Relaxed structures from a DFT study of W on Si's site in Si (Fd-3m)

They can include metastable forms and reference structures, such as a clean host or a free molecule. Learned potentials proposed many of the starting structures, and made any amorphous part.

A periodic cell (Si53W, charge +2), relaxed in r2SCAN:
54
Lattice="8.1665 -8.1665 0 8.1665 0 8.1665 0 -8.1665 8.1665" pbc="T T T"
W 8.428 -7.907 1.152
Si 7.474 -5.886 2.05
Si 2.279 -0.697 2.049
Si 4.763 -3.402 2.077
Si 8.861 -10.181 3.366
Si 6.153 -7.467 3.368
Si 3.392 -4.773 3.405
Si 7.522 -8.81 4.735
Si 4.73 -6.107 4.795
Si 10.219 -6.116 4.758
Si 2.056 -3.438 4.797
Si 7.464 -3.389 4.762
Si 4.773 -0.7 4.76
Si 6.146 -10.187 6.07
Si 11.566 -10.199 6.122
Si 8.867 -7.467 6.12
Si 6.134 -4.765 6.123
Si 8.804 -12.999 6.189
Si 3.334 -7.522 6.188
Si 7.534 -0.633 7.292
Si 7.497 -11.528 7.466
Si 4.805 -8.833 7.463
Si 10.215 -8.835 7.472
Si 7.498 -6.117 7.471
Si 12.916 -6.122 7.468
Si 4.745 -3.42 7.451
Si 10.215 -3.42 7.467
Si 1.758 -6.401 7.717
Si 6.067 -12.856 8.773
Si 3.478 -10.263 8.771
Si 8.854 -10.184 8.839
Si 14.332 -10.168 8.831
Si 6.149 -7.478 8.837
Si 11.569 -7.471 8.833
Si 8.863 -4.766 8.832
Si 11.51 -12.988 8.853
Si 10.231 -11.532 10.18
Si 7.498 -8.833 10.194
Si 12.947 -8.82 10.176
Si 4.8 -6.102 10.179
Si 10.21 -6.124 10.197
Si 7.513 -3.388 10.172
Si 14.304 -12.894 11.543
Si 11.605 -10.195 11.546
Si 11.651 -15.591 11.604
Si 8.911 -12.848 11.609
Si 6.142 -10.188 11.555
Si 8.852 -7.481 11.557
Si 12.944 -11.556 12.91
Si 10.227 -8.841 12.892
Si 7.49 -6.107 12.891
Si 14.254 -15.601 14.226
Si 8.903 -10.246 14.229
Si 11.584 -12.919 14.266

A periodic cell (Si53W, atomic moments summing to 1.6 μB), relaxed in r2SCAN:
54
Lattice="8.1665 -8.1665 0 8.1665 0 8.1665 0 -8.1665 8.1665" pbc="T T T"
Si 4.765 -3.402 2.041
Si 7.417 -6.047 2.112
Si 2.118 -0.753 2.112
Si 8.833 -10.232 3.423
Si 6.1 -7.495 3.423
Si 3.398 -4.768 3.4
Si 7.488 -8.842 4.759
Si 4.752 -6.124 4.768
Si 10.209 -6.126 4.76
Si 2.041 -3.414 4.769
Si 7.488 -3.391 4.767
Si 4.776 -0.679 4.766
Si 8.836 -12.926 6.118
Si 6.126 -10.205 6.117
Si 11.568 -10.206 6.12
Si 3.404 -7.491 6.118
Si 8.848 -7.484 6.124
Si 6.127 -4.764 6.121
Si 2.051 -6.111 7.448
Si 7.469 -0.701 7.436
Si 7.488 -11.561 7.474
Si 4.769 -8.842 7.473
Si 10.21 -8.845 7.478
Si 7.487 -6.123 7.478
Si 12.928 -6.126 7.474
Si 4.762 -3.404 7.467
Si 10.209 -3.408 7.475
Si 6.111 -12.914 8.825
Si 11.574 -12.924 8.827
Si 3.419 -10.222 8.824
Si 8.848 -10.207 8.844
Si 14.283 -10.217 8.826
Si 6.125 -7.484 8.844
Si 11.571 -7.484 8.843
Si 8.848 -4.762 8.844
W 8.838 -15.662 8.937
Si 10.216 -11.568 10.191
Si 7.49 -8.842 10.198
Si 12.934 -8.848 10.19
Si 4.763 -6.119 10.191
Si 10.206 -6.126 10.198
Si 7.483 -3.4 10.191
Si 11.595 -15.637 11.588
Si 8.866 -12.904 11.588
Si 14.291 -12.927 11.557
Si 6.132 -10.202 11.566
Si 11.574 -10.207 11.557
Si 8.848 -7.484 11.569
Si 12.932 -11.567 12.917
Si 10.216 -8.848 12.915
Si 7.483 -6.119 12.915
Si 14.289 -15.642 14.281
Si 11.571 -12.93 14.285
Si 8.863 -10.212 14.281

A periodic cell (Si53W, charge -2), relaxed in r2SCAN:
54
Lattice="8.1665 -8.1665 0 8.1665 0 8.1665 0 -8.1665 8.1665" pbc="T T T"
Si 4.772 -3.393 1.998
Si 7.522 -6.159 2.054
Si 2.014 -0.634 2.056
Si 8.863 -10.182 3.423
Si 6.144 -7.47 3.426
Si 3.421 -4.742 3.41
Si 7.491 -8.84 4.782
Si 4.77 -6.127 4.761
Si 10.218 -6.114 4.784
Si 2.037 -3.392 4.76
Si 7.512 -3.395 4.759
Si 4.775 -0.656 4.761
Si 8.867 -12.912 6.133
Si 11.58 -10.199 6.125
Si 3.42 -7.467 6.132
Si 8.854 -7.478 6.148
Si 6.133 -4.753 6.124
Si 6.132 -10.201 6.152
Si 7.493 -11.576 7.492
Si 4.758 -8.84 7.491
Si 10.22 -8.845 7.501
Si 2.096 -6.073 7.459
Si 7.489 -6.112 7.501
Si 12.949 -6.115 7.492
Si 4.777 -3.39 7.484
Si 10.216 -3.381 7.494
Si 7.469 -0.695 7.474
W 8.867 -15.633 8.793
Si 11.592 -12.907 8.841
Si 14.294 -10.206 8.839
Si 6.156 -12.949 8.875
Si 3.383 -10.174 8.876
Si 8.852 -10.213 8.867
Si 6.12 -7.48 8.867
Si 11.588 -7.477 8.867
Si 8.856 -4.745 8.868
Si 10.216 -11.579 10.219
Si 7.491 -8.841 10.224
Si 12.956 -8.839 10.218
Si 4.755 -6.116 10.219
Si 10.218 -6.115 10.224
Si 7.495 -3.376 10.219
Si 11.561 -15.649 11.591
Si 8.849 -12.946 11.585
Si 14.302 -12.924 11.579
Si 6.12 -10.214 11.578
Si 11.574 -10.198 11.578
Si 8.855 -7.479 11.598
Si 12.938 -11.561 12.939
Si 10.221 -8.844 12.949
Si 7.491 -6.112 12.949
Si 14.292 -15.653 14.303
Si 11.576 -12.92 14.318
Si 8.844 -10.208 14.303

A periodic cell (Si53W, charge -1, atomic moments summing to 0.8 μB), relaxed in r2SCAN:
54
Lattice="8.1665 -8.1665 0 8.1665 0 8.1665 0 -8.1665 8.1665" pbc="T T T"
Si 7.457 -6.086 2.042
Si 4.77 -3.397 2.006
Si 2.084 -0.726 2.057
Si 8.863 -10.217 3.417
Si 6.137 -7.483 3.404
Si 3.414 -4.757 3.395
Si 4.775 -6.128 4.749
Si 4.767 -0.662 4.749
Si 7.501 -8.841 4.752
Si 10.202 -6.12 4.752
Si 2.041 -3.416 4.766
Si 7.503 -3.379 4.761
Si 8.861 -12.937 6.124
Si 6.136 -10.202 6.111
Si 11.576 -10.202 6.113
Si 3.414 -7.479 6.101
Si 8.851 -7.481 6.126
Si 6.132 -4.755 6.111
Si 7.499 -11.565 7.461
Si 4.77 -8.837 7.459
Si 10.216 -8.845 7.479
Si 2.074 -6.126 7.458
Si 7.487 -6.116 7.478
Si 12.929 -6.122 7.462
Si 4.775 -3.392 7.468
Si 10.202 -3.396 7.462
Si 7.478 -0.644 7.469
Si 6.125 -12.922 8.813
Si 11.575 -12.912 8.822
Si 3.412 -10.209 8.812
Si 8.849 -10.208 8.844
Si 14.304 -10.203 8.822
Si 6.117 -7.478 8.842
Si 11.581 -7.482 8.845
Si 8.853 -4.755 8.844
W 8.872 -15.647 8.898
Si 10.209 -11.574 10.197
Si 7.487 -8.839 10.197
Si 12.951 -8.845 10.194
Si 4.751 -6.114 10.193
Si 10.213 -6.122 10.201
Si 7.495 -3.386 10.195
Si 11.565 -15.642 11.57
Si 8.839 -12.92 11.575
Si 14.296 -12.925 11.551
Si 6.124 -10.204 11.561
Si 11.571 -10.201 11.552
Si 8.849 -7.482 11.571
Si 12.933 -11.564 12.912
Si 10.216 -8.849 12.919
Si 7.486 -6.11 12.917
Si 14.289 -15.643 14.273
Si 11.564 -12.926 14.279
Si 8.838 -10.188 14.295

A periodic cell (Si53W, charge -1, atomic moments summing to 2 μB), relaxed in r2SCAN:
54
Lattice="8.1665 -8.1665 0 8.1665 0 8.1665 0 -8.1665 8.1665" pbc="T T T"
Si 4.763 -3.403 2.034
Si 7.454 -6.111 2.071
Si 2.057 -0.708 2.07
Si 8.848 -10.218 3.405
Si 6.111 -7.482 3.406
Si 3.399 -4.765 3.412
Si 7.485 -8.845 4.742
Si 10.208 -6.127 4.746
Si 4.758 -6.13 4.762
Si 2.033 -3.407 4.762
Si 7.494 -3.398 4.767
Si 4.768 -0.674 4.767
Si 8.859 -12.92 6.124
Si 6.129 -10.203 6.12
Si 11.572 -10.217 6.122
Si 3.414 -7.472 6.122
Si 8.846 -7.487 6.116
Si 6.116 -4.76 6.122
Si 2.131 -6.04 7.443
Si 7.488 -11.569 7.475
Si 4.763 -8.844 7.475
Si 10.209 -8.848 7.474
Si 7.485 -6.124 7.474
Si 12.931 -6.126 7.476
Si 4.764 -3.403 7.483
Si 10.208 -3.402 7.476
Si 7.428 -0.736 7.485
W 8.866 -15.63 8.811
Si 6.123 -12.929 8.841
Si 11.595 -12.907 8.843
Si 3.404 -10.208 8.841
Si 8.849 -10.21 8.846
Si 14.269 -10.228 8.841
Si 6.125 -7.486 8.846
Si 11.568 -7.487 8.846
Si 8.844 -4.762 8.845
Si 10.212 -11.573 10.2
Si 7.488 -8.847 10.206
Si 12.936 -8.847 10.197
Si 4.761 -6.123 10.2
Si 10.206 -6.124 10.204
Si 7.483 -3.396 10.198
Si 11.579 -15.658 11.571
Si 8.844 -12.924 11.57
Si 14.298 -12.936 11.567
Si 6.126 -10.208 11.577
Si 11.564 -10.2 11.567
Si 8.848 -7.485 11.58
Si 12.931 -11.568 12.919
Si 10.211 -8.845 12.94
Si 7.486 -6.123 12.941
Si 14.289 -15.662 14.298
Si 11.566 -12.934 14.286
Si 8.839 -10.208 14.298

A periodic cell (Si53W, charge +1, atomic moments summing to 0.9 μB), relaxed in r2SCAN:
54
Lattice="8.1665 -8.1665 0 8.1665 0 8.1665 0 -8.1665 8.1665" pbc="T T T"
W 8.594 -7.732 1.102
Si 7.474 -5.844 2.097
Si 4.772 -3.39 2.065
Si 2.307 -0.701 2.101
Si 8.839 -10.186 3.323
Si 6.158 -7.495 3.315
Si 3.395 -4.774 3.387
Si 7.516 -8.819 4.708
Si 4.755 -6.13 4.739
Si 2.037 -3.42 4.745
Si 10.229 -6.106 4.776
Si 7.476 -3.368 4.807
Si 4.794 -0.689 4.806
Si 6.15 -10.18 6.074
Si 11.55 -10.225 6.111
Si 8.857 -7.477 6.106
Si 6.109 -4.784 6.11
Si 8.839 -12.978 6.151
Si 3.356 -7.488 6.151
Si 7.509 -11.535 7.44
Si 4.795 -8.821 7.44
Si 10.209 -8.845 7.46
Si 7.489 -6.126 7.46
Si 12.929 -6.121 7.475
Si 4.678 -3.489 7.452
Si 10.213 -3.404 7.474
Si 7.445 -0.719 7.45
Si 1.853 -6.302 7.647
Si 11.49 -13.009 8.839
Si 6.09 -12.85 8.779
Si 14.225 -10.279 8.771
Si 3.478 -10.238 8.78
Si 8.852 -10.194 8.837
Si 6.138 -7.48 8.837
Si 11.565 -7.483 8.826
Si 8.851 -4.768 8.825
Si 12.935 -8.865 10.143
Si 7.469 -3.403 10.147
Si 10.232 -11.545 10.182
Si 7.497 -8.836 10.196
Si 4.785 -6.104 10.183
Si 10.204 -6.128 10.186
Si 11.669 -15.595 11.643
Si 14.309 -12.915 11.552
Si 8.912 -12.825 11.647
Si 6.144 -10.187 11.578
Si 11.586 -10.187 11.552
Si 8.852 -7.481 11.567
Si 12.948 -11.551 12.9
Si 10.216 -8.843 12.915
Si 7.487 -6.118 12.914
Si 14.304 -15.63 14.294
Si 11.595 -12.905 14.284
Si 8.872 -10.193 14.296

A periodic cell (Si53W, charge +1, atomic moments summing to 2.1 μB), relaxed in r2SCAN:
54
Lattice="8.1665 -8.1665 0 8.1665 0 8.1665 0 -8.1665 8.1665" pbc="T T T"
Si 4.766 -3.401 2.044
Si 7.407 -6.038 2.112
Si 2.127 -0.76 2.113
Si 8.837 -10.23 3.416
Si 6.1 -7.491 3.416
Si 3.399 -4.765 3.397
Si 7.485 -8.844 4.763
Si 4.75 -6.125 4.779
Si 10.212 -6.124 4.762
Si 2.04 -3.412 4.78
Si 7.491 -3.393 4.777
Si 4.778 -0.676 4.775
Si 8.839 -12.932 6.114
Si 6.125 -10.207 6.109
Si 11.572 -10.206 6.115
Si 3.399 -7.492 6.115
Si 8.849 -7.484 6.111
Si 6.124 -4.763 6.115
Si 7.469 -0.7 7.442
Si 7.484 -11.564 7.475
Si 4.767 -8.847 7.475
Si 10.208 -8.845 7.487
Si 2.049 -6.115 7.456
Si 7.489 -6.124 7.487
Si 12.93 -6.121 7.476
Si 4.762 -3.404 7.482
Si 10.213 -3.404 7.476
Si 6.107 -12.91 8.823
Si 11.57 -12.927 8.82
Si 3.423 -10.226 8.823
Si 8.844 -10.211 8.833
Si 14.286 -10.215 8.82
Si 6.122 -7.487 8.832
Si 11.575 -7.482 8.832
Si 8.851 -4.758 8.832
W 8.837 -15.663 8.949
Si 10.215 -11.568 10.198
Si 7.487 -8.845 10.207
Si 12.937 -8.847 10.198
Si 4.761 -6.12 10.197
Si 10.209 -6.123 10.206
Si 7.484 -3.398 10.199
Si 14.29 -12.929 11.547
Si 11.574 -10.205 11.547
Si 11.595 -15.641 11.582
Si 8.863 -12.906 11.581
Si 6.131 -10.204 11.565
Si 8.848 -7.484 11.559
Si 12.931 -11.568 12.919
Si 10.216 -8.85 12.919
Si 7.481 -6.118 12.919
Si 14.293 -15.642 14.28
Si 11.571 -12.929 14.279
Si 8.86 -10.207 14.279

A periodic cell (Si53W, charge +1, atomic moments summing to 0.6 μB), relaxed in r2SCAN:
54
Lattice="8.1665 -8.1665 0 8.1665 0 8.1665 0 -8.1665 8.1665" pbc="T T T"
Si 1.48 -0.541 1.435
Si 7.55 -6.134 1.981
Si 4.66 -3.346 1.966
Si 8.808 -10.143 3.217
Si 6.124 -7.462 3.348
Si 3.363 -4.756 3.333
Si 2.001 -3.36 4.638
Si 7.47 -8.859 4.666
Si 4.693 -6.136 4.697
Si 10.215 -6.085 4.747
Si 7.354 -3.369 4.757
Si 4.808 -0.698 4.797
Si 8.83 -7.508 6.04
Si 8.86 -12.924 6.084
Si 6.131 -10.196 6.073
Si 11.524 -10.221 6.054
Si 3.334 -7.492 6.102
Si 6.068 -4.823 6.079
Si 7.478 -11.57 7.417
Si 4.718 -8.869 7.404
Si 10.207 -8.837 7.427
Si 7.474 -6.156 7.419
Si 10.223 -3.487 7.388
Si 4.769 -3.372 7.404
Si 1.921 -6.212 7.516
Si 12.999 -6.162 7.47
Si 7.718 -0.767 7.644
Si 11.593 -12.949 8.734
Si 3.246 -10.142 8.732
Si 6.133 -12.89 8.827
Si 14.309 -10.252 8.797
Si 8.839 -10.215 8.777
Si 6.105 -7.533 8.766
Si 11.585 -7.502 8.799
Si 8.834 -4.796 8.78
W 10.07 -14.433 10.11
Si 7.487 -8.851 10.149
Si 12.962 -8.86 10.138
Si 4.808 -6.137 10.143
Si 10.198 -6.149 10.139
Si 10.213 -11.536 10.163
Si 7.461 -3.465 10.158
Si 11.615 -15.662 11.52
Si 14.301 -12.964 11.549
Si 6.075 -10.194 11.474
Si 11.61 -10.211 11.526
Si 8.849 -7.504 11.523
Si 8.842 -12.813 11.595
Si 12.962 -11.575 12.876
Si 10.197 -8.885 12.87
Si 7.506 -6.154 12.91
Si 11.656 -12.969 14.244
Si 8.861 -10.276 14.23
Si 14.45 -15.696 14.38

A periodic cell (Si53W, charge +1, atomic moments summing to 1.1 μB), relaxed in r2SCAN:
54
Lattice="8.1665 -8.1665 0 8.1665 0 8.1665 0 -8.1665 8.1665" pbc="T T T"
Si 4.738 -3.401 2.038
Si 7.394 -6.066 2.097
Si 2.095 -0.752 2.112
Si 8.808 -10.214 3.417
Si 6.072 -7.486 3.421
Si 3.367 -4.754 3.401
Si 7.454 -8.837 4.771
Si 4.72 -6.12 4.775
Si 10.18 -6.116 4.766
Si 2.005 -3.399 4.777
Si 7.461 -3.395 4.765
Si 4.745 -0.67 4.776
Si 8.81 -12.924 6.112
Si 6.09 -10.201 6.117
Si 11.541 -10.201 6.12
Si 3.371 -7.484 6.112
Si 8.819 -7.477 6.117
Si 6.095 -4.757 6.117
Si 2.024 -6.096 7.448
Si 7.433 -0.706 7.431
Si 7.454 -11.56 7.48
Si 4.733 -8.836 7.48
Si 10.18 -8.838 7.488
Si 7.458 -6.117 7.487
Si 12.9 -6.116 7.479
Si 4.738 -3.396 7.484
Si 10.179 -3.397 7.479
Si 6.087 -12.916 8.831
Si 11.547 -12.917 8.825
Si 3.391 -10.219 8.827
Si 8.817 -10.203 8.833
Si 14.256 -10.207 8.832
Si 6.094 -7.48 8.835
Si 11.543 -7.476 8.835
Si 8.819 -4.752 8.836
W 8.819 -15.671 8.92
Si 10.18 -11.566 10.199
Si 7.453 -8.843 10.208
Si 12.905 -8.843 10.2
Si 4.731 -6.113 10.198
Si 10.18 -6.114 10.208
Si 7.453 -3.391 10.204
Si 11.539 -10.202 11.549
Si 11.56 -15.632 11.585
Si 8.826 -12.911 11.574
Si 14.263 -12.926 11.553
Si 6.094 -10.2 11.566
Si 8.817 -7.48 11.555
Si 12.898 -11.56 12.922
Si 10.18 -8.84 12.922
Si 7.454 -6.114 12.92
Si 14.263 -15.636 14.283
Si 11.539 -12.921 14.284
Si 8.826 -10.209 14.274

A periodic cell (Si53W, charge -2), relaxed in r2SCAN:
54
Lattice="8.1665 -8.1665 0 8.1665 0 8.1665 0 -8.1665 8.1665" pbc="T T T"
Si 9.649 -8.295 1.857
Si 7.782 -6.418 2.141
Si 4.841 -3.49 2.094
Si 8.842 -10.069 3.348
Si 3.382 -4.767 3.446
Si 6.158 -7.507 3.458
Si 1.999 -3.353 4.735
Si 4.7 -0.647 4.734
Si 7.463 -8.886 4.841
Si 4.778 -6.136 4.77
Si 10.246 -6.108 4.843
Si 7.481 -3.44 4.758
Si 11.558 -10.208 6.13
Si 3.362 -7.384 6.145
Si 8.869 -12.949 6.162
Si 6.109 -10.234 6.204
Si 8.838 -7.483 6.177
Si 6.107 -4.761 6.165
Si 7.495 -11.612 7.527
Si 10.211 -8.852 7.522
Si 4.747 -8.845 7.496
Si 7.469 -6.12 7.54
Si 12.976 -6.14 7.528
Si 4.741 -3.392 7.525
Si 10.2 -3.402 7.495
Si 7.549 -0.643 7.518
W 2.003 -8.827 7.636
Si 1.969 -6.197 7.559
Si 11.525 -12.955 8.837
Si 3.503 -10.32 8.831
Si 14.311 -10.176 8.832
Si 6.3 -13.106 8.927
Si 8.847 -10.219 8.893
Si 6.081 -7.488 8.89
Si 11.577 -7.487 8.896
Si 8.836 -4.732 8.889
Si 12.948 -8.859 10.249
Si 7.476 -8.835 10.234
Si 4.715 -6.112 10.239
Si 10.186 -6.123 10.236
Si 7.47 -3.358 10.24
Si 10.22 -11.581 10.253
Si 11.42 -15.649 11.51
Si 8.871 -12.972 11.62
Si 14.272 -12.916 11.591
Si 6.116 -10.196 11.61
Si 11.561 -10.197 11.632
Si 8.819 -7.468 11.624
Si 12.925 -11.565 12.97
Si 10.181 -8.825 12.953
Si 7.456 -6.099 12.962
Si 14.301 -15.683 14.319
Si 8.736 -10.196 14.285
Si 11.599 -12.923 14.371

A periodic cell (Si127W, charge -1, atomic moments summing to 0.8 μB), relaxed in r2SCAN:
128
Lattice="10.8887 -10.8887 0 10.8887 0 10.8887 0 -10.8887 10.8887" pbc="T T T"
Si 7.486 -6.121 2.03
Si 4.762 -3.406 2.03
Si 10.169 -8.811 2.063
Si 2.079 -0.724 2.07
Si 11.581 -12.949 3.425
Si 8.845 -10.21 3.417
Si 6.131 -7.486 3.401
Si 3.405 -4.766 3.403
Si 10.214 -11.573 4.763
Si 7.487 -8.851 4.768
Si 12.924 -8.843 4.763
Si 4.765 -6.129 4.762
Si 10.209 -6.108 4.774
Si 2.042 -3.419 4.777
Si 7.484 -3.398 4.761
Si 4.763 -0.674 4.767
Si 11.575 -15.658 6.127
Si 8.852 -12.93 6.123
Si 14.294 -12.934 6.126
Si 6.129 -10.204 6.122
Si 11.569 -10.208 6.125
Si 3.402 -7.489 6.125
Si 8.846 -7.481 6.125
Si 6.125 -4.764 6.125
Si 10.208 -14.296 7.48
Si 7.485 -11.572 7.48
Si 12.931 -11.569 7.482
Si 4.768 -8.855 7.474
Si 10.208 -8.846 7.483
Si 15.653 -8.844 7.48
Si 2.036 -6.123 7.477
Si 7.485 -6.124 7.49
Si 12.931 -6.119 7.48
Si 4.766 -3.403 7.49
Si 10.214 -3.404 7.476
Si 7.482 -0.672 7.474
Si 11.581 -18.37 8.839
Si 8.849 -15.653 8.847
Si 14.288 -15.657 8.847
Si 6.123 -12.929 8.848
Si 11.567 -12.931 8.844
Si 17.021 -12.927 8.848
Si 3.41 -10.209 8.83
Si 8.845 -10.209 8.844
Si 14.293 -10.207 8.845
Si 6.118 -7.489 8.848
Si 11.571 -7.484 8.844
Si 8.85 -4.758 8.847
Si 10.214 -17.014 10.198
Si 7.483 -14.294 10.204
Si 12.928 -14.292 10.206
Si 4.759 -11.566 10.201
Si 10.205 -11.571 10.206
Si 15.656 -11.567 10.207
Si 2.08 -8.83 10.184
Si 7.483 -8.849 10.206
Si 12.932 -8.846 10.206
Si 18.379 -8.85 10.202
Si 4.765 -6.12 10.213
Si 10.21 -6.123 10.206
Si 15.655 -6.122 10.204
Si 7.487 -3.405 10.213
Si 12.923 -3.401 10.198
Si 10.173 -0.692 10.188
W 11.574 -21.097 11.591
Si 8.841 -18.364 11.554
Si 14.295 -18.362 11.569
Si 6.124 -15.652 11.572
Si 11.57 -15.659 11.568
Si 17.014 -15.652 11.565
Si 3.406 -12.941 11.554
Si 8.843 -12.933 11.57
Si 14.293 -12.931 11.568
Si 19.733 -12.941 11.57
Si 6.114 -10.206 11.567
Si 11.568 -10.208 11.568
Si 17.023 -10.21 11.568
Si 8.845 -7.484 11.568
Si 14.294 -7.484 11.57
Si 11.568 -4.758 11.568
Si 12.925 -17.018 12.932
Si 10.209 -14.295 12.924
Si 15.655 -14.292 12.929
Si 7.478 -11.567 12.924
Si 12.931 -11.569 12.928
Si 18.385 -11.569 12.928
Si 4.754 -8.846 12.927
Si 10.206 -8.847 12.928
Si 15.66 -8.848 12.924
Si 7.484 -6.123 12.93
Si 12.929 -6.121 12.925
Si 10.213 -3.398 12.933
Si 14.291 -21.092 14.304
Si 11.555 -18.36 14.309
Si 17.009 -18.379 14.287
Si 8.844 -15.65 14.291
Si 14.286 -15.653 14.287
Si 19.741 -15.651 14.288
Si 6.117 -12.929 14.289
Si 11.568 -12.932 14.29
Si 17.017 -12.925 14.287
Si 8.843 -10.211 14.289
Si 14.294 -10.206 14.289
Si 11.569 -7.484 14.29
Si 15.649 -17.014 15.647
Si 18.377 -14.29 15.648
Si 7.482 -8.847 15.65
Si 12.928 -8.849 15.65
Si 12.931 -14.292 15.651
Si 10.21 -11.567 15.65
Si 15.656 -11.568 15.651
Si 10.208 -6.124 15.653
Si 17.009 -21.1 17.01
Si 14.286 -18.376 17.011
Si 19.738 -18.378 17.012
Si 17.012 -15.652 17.01
Si 11.564 -15.647 17.014
Si 8.846 -12.929 17.013
Si 14.288 -12.926 17.012
Si 11.569 -10.209 17.016
Si 18.375 -17.014 18.37
Si 15.65 -14.29 18.37
Si 12.928 -11.573 18.373
Si 10.211 -8.842 18.372
Si 19.728 -21.095 19.72
Si 17.014 -18.377 19.736
Si 14.288 -15.651 19.737
Si 11.556 -12.934 19.729

A periodic cell (Si127W, atomic moments summing to 1.6 μB), relaxed in r2SCAN:
128
Lattice="10.8887 -10.8887 0 10.8887 0 10.8887 0 -10.8887 10.8887" pbc="T T T"
Si 7.476 -6.115 2.044
Si 4.775 -3.413 2.044
Si 10.162 -8.802 2.09
Si 2.089 -0.727 2.092
Si 11.564 -12.947 3.421
Si 8.831 -10.213 3.421
Si 6.125 -7.487 3.404
Si 3.401 -4.763 3.404
Si 10.208 -11.57 4.768
Si 7.474 -8.85 4.777
Si 12.93 -8.846 4.767
Si 4.765 -6.124 4.764
Si 10.21 -6.113 4.777
Si 2.039 -3.415 4.777
Si 7.486 -3.404 4.764
Si 4.776 -0.679 4.777
Si 11.564 -15.657 6.13
Si 8.847 -12.93 6.127
Si 14.289 -12.928 6.125
Si 6.12 -10.213 6.13
Si 11.569 -10.208 6.124
Si 3.403 -7.485 6.123
Si 8.849 -7.488 6.125
Si 6.125 -4.764 6.125
Si 10.207 -14.291 7.488
Si 7.486 -11.571 7.488
Si 12.929 -11.568 7.487
Si 4.769 -8.844 7.482
Si 10.21 -8.848 7.487
Si 15.652 -8.846 7.489
Si 2.044 -6.12 7.481
Si 7.488 -6.126 7.484
Si 12.932 -6.125 7.488
Si 4.763 -3.402 7.484
Si 10.206 -3.41 7.481
Si 7.479 -0.683 7.481
Si 11.561 -18.36 8.832
Si 8.848 -15.654 8.849
Si 14.292 -15.651 8.848
Si 6.123 -12.929 8.848
Si 11.57 -12.931 8.848
Si 17.012 -12.932 8.849
Si 3.418 -10.217 8.832
Si 8.847 -10.207 8.848
Si 14.292 -10.209 8.848
Si 6.127 -7.484 8.848
Si 11.569 -7.485 8.848
Si 8.846 -4.765 8.849
Si 10.207 -17.013 10.211
Si 7.487 -14.29 10.206
Si 12.929 -14.293 10.21
Si 4.765 -11.571 10.212
Si 10.209 -11.568 10.208
Si 15.654 -11.568 10.21
Si 2.091 -8.798 10.162
Si 7.485 -8.848 10.21
Si 12.93 -8.848 10.208
Si 18.373 -8.846 10.211
Si 4.77 -6.119 10.209
Si 10.21 -6.124 10.21
Si 15.652 -6.126 10.207
Si 7.478 -3.411 10.211
Si 12.931 -3.404 10.21
Si 10.158 -0.729 10.162
W 11.572 -21.098 11.564
Si 8.831 -18.359 11.568
Si 14.307 -18.358 11.582
Si 6.125 -15.652 11.564
Si 11.566 -15.651 11.571
Si 17.012 -15.654 11.574
Si 3.418 -12.947 11.568
Si 8.848 -12.93 11.568
Si 14.292 -12.931 11.568
Si 19.719 -12.947 11.581
Si 6.126 -10.212 11.571
Si 11.569 -10.208 11.571
Si 17.012 -10.205 11.571
Si 8.847 -7.486 11.568
Si 14.291 -7.486 11.569
Si 11.572 -4.765 11.571
Si 12.927 -17.01 12.933
Si 10.207 -14.289 12.933
Si 15.651 -14.29 12.931
Si 7.488 -11.571 12.932
Si 12.932 -11.57 12.93
Si 18.37 -11.567 12.932
Si 4.768 -8.851 12.933
Si 10.207 -8.846 12.93
Si 15.651 -8.846 12.932
Si 7.487 -6.126 12.931
Si 12.931 -6.127 12.932
Si 10.211 -3.407 12.932
Si 14.308 -21.092 14.311
Si 11.572 -18.358 14.31
Si 17.013 -18.374 14.29
Si 8.848 -15.653 14.293
Si 14.292 -15.652 14.29
Si 19.735 -15.653 14.29
Si 6.125 -12.929 14.293
Si 11.571 -12.93 14.292
Si 17.014 -12.931 14.29
Si 8.847 -10.207 14.292
Si 14.291 -10.209 14.292
Si 11.568 -7.486 14.292
Si 15.652 -17.014 15.653
Si 12.933 -14.291 15.652
Si 18.375 -14.291 15.652
Si 10.207 -11.57 15.651
Si 15.652 -11.571 15.652
Si 7.486 -8.845 15.651
Si 12.93 -8.847 15.652
Si 10.206 -6.125 15.652
Si 17.017 -21.092 17.018
Si 14.292 -18.375 17.015
Si 19.736 -18.375 17.013
Si 17.014 -15.652 17.014
Si 11.574 -15.648 17.018
Si 8.847 -12.93 17.013
Si 14.291 -12.929 17.013
Si 11.568 -10.209 17.011
Si 18.376 -17.014 18.375
Si 15.652 -14.291 18.375
Si 12.929 -11.57 18.371
Si 10.208 -8.848 18.371
Si 19.72 -21.089 19.721
Si 17.015 -18.375 19.737
Si 14.291 -15.651 19.737
Si 11.576 -12.945 19.721
